Relaxed structures: LiBSiS4

In LiBSiS4, every Li atom was replaced by Na or K. Each began in the structure of LiBSiS4, and the atoms and the lattice relaxed within its symmetry.

LiBSiS4 (I-4), relaxed in LDA (GPAW):
{"group": "I-4", "cell": {"a": 5.413, "c": 8.349}, "sites": [["B", "2d", 0, 0.5, 0.75], ["Li", "2a", 0, 0, 0], ["S", "8g", 0.2, 0.2636, 0.6391], ["Si", "2b", 0, 0, 0.5]]}

NaBSiS4 (I-4), relaxed in LDA (GPAW):
{"group": "I-4", "cell": {"a": 5.832, "c": 7.909}, "sites": [["B", "2d", 0, 0.5, 0.75], ["Na", "2a", 0, 0, 0], ["S", "8g", 0.1721, 0.259, 0.6427], ["Si", "2b", 0, 0, 0.5]]}

KBSiS4 (I-4), relaxed in LDA (GPAW):
{"group": "I-4", "cell": {"a": 6.17, "c": 7.78}, "sites": [["B", "2d", 0, 0.5, 0.75], ["K", "2a", 0, 0, 0], ["S", "8g", 0.1474, 0.2562, 0.6449], ["Si", "2b", 0, 0, 0.5]]}
